Ta3Cr3C2N4 (P3m1)

Ta3Cr3C2N4 was modelled from Nb3Cr3C2N4 (P3m1; itself made from NbN by substitution) by replacing Nb by Ta.

How was it computed?
Our DFT code relaxed the cell in r2SCAN, with our DFT code's soft PAW datasets, plane waves to 500 eV, Gaussian smearing of 0.1 eV. That geometry also served for the hybrid HSE06 (our DFT code).

Computing times, on virtual CPUs of a shared AMD EPYC server
Method | k-points | One run
r2SCAN (our DFT code) | 11×11×2 | 2.1 min on 1 CPU
r2SCAN (VASP) | 11×11×2 | not given
MS-B86bl (VASP) | 11×11×2 | not given
TPSS (VASP) | 11×11×2 | not given
HSE06 (our DFT code) | 10×10×2 | 70 s on 8 CPUs
HSE12s (our DFT code) | 6×6×1 | 72 s on 2 CPUs
PBEsol+DMFT (w2dynamics) | 14×14×4 | not given
One run is the wall time to compute the 12-atom cell from scratch, at fixed geometry with those k-points, plus any analysis of its bands, orbitals and charges, which differs between methods. DMFT's k-points and times are for primitive cells, which can have fewer atoms, and one run covers its bands and all the iterations of its loop.

A machine-learned potential finds that this structure, once disturbed, distorts and gains at least 25 meV per atom. r2SCAN tends to overstate a metal's moments. The formation energy's elemental references include diamond-cubic C. HSE06 tends to make a metal's bands too wide and its moments too large, so a GGA is often nearer to measurement. The density of states is a broadened average over interpolated bands, and can be 20% or more from the value at the Fermi level itself. The spins were started parallel, and another order may lie lower.

Where are the atoms?
data_Ta3Cr3C2N4
_symmetry_space_group_name_H-M 'P3m1'
_symmetry_Int_Tables_number 156
_cell_length_a 3.067
_cell_length_b 3.067
_cell_length_c 14.742
_cell_angle_alpha 90
_cell_angle_beta 90
_cell_angle_gamma 120
loop_
_atom_site_label
_atom_site_fract_x
_atom_site_fract_y
_atom_site_fract_z
C1 0.3333 0.6667 0.1612
C2 0.6667 0.3333 0.3194
N1 0 0 0.9989
N2 0 0 0.4964
N3 0.3333 0.6667 0.6714
N4 0.6667 0.3333 0.8388
Cr1 0.6667 0.3333 0.0952
Cr2 0 0 0.2454
Cr3 0.3333 0.6667 0.9302
Ta1 0.3333 0.6667 0.4014
Ta2 0.6667 0.3333 0.5877
Ta3 0 0 0.7541

What does the calculation predict?
Property | r2SCAN | HSE06
Formation energy (eV/atom) | −0.640 | n/a
Spin moment per atom (μB) | 0.60 | 0.62
Volume per atom (Å³) | 10.01 | n/a
Density of states within 0.4 eV of E_F (states/eV per atom) | 0.36 | 0.28

It has no band gap in r2SCAN, and the states at the Fermi level are mainly Ta d and Cr d. It has none in HSE06 either. PBEsol in the program VASP disagrees on the density of states within 0.4 eV of E_F, giving 0.55 states/eV per atom. MS-B86bl in the program VASP disagrees on the formation energy, giving −0.390 eV/atom. Dynamical mean-field theory (PBEsol+DMFT in w2dynamics; U = 5.7 eV and J = 0.7 eV on Cr d; a static U of 6 eV on N p) describes the paramagnet at 600 K. Such results depend on U and J, and some true Mott insulators stay metals. The paramagnet is a bad metal, in which d electrons of Cr scatter too strongly to form quasiparticles, so it has no mass enhancement. It has unscreened d moments of up to 2.8 μB. These are doubtful, since the loop parted the Cr sites' d counts by 0.4 electrons, which may be an artefact of its fixed density.

What is known of its stability?
At 0 K, the machine-learned potential MACE-MPA-0 finds it unstable, with imaginary vibration at the zone centre (down to 92i cm⁻¹).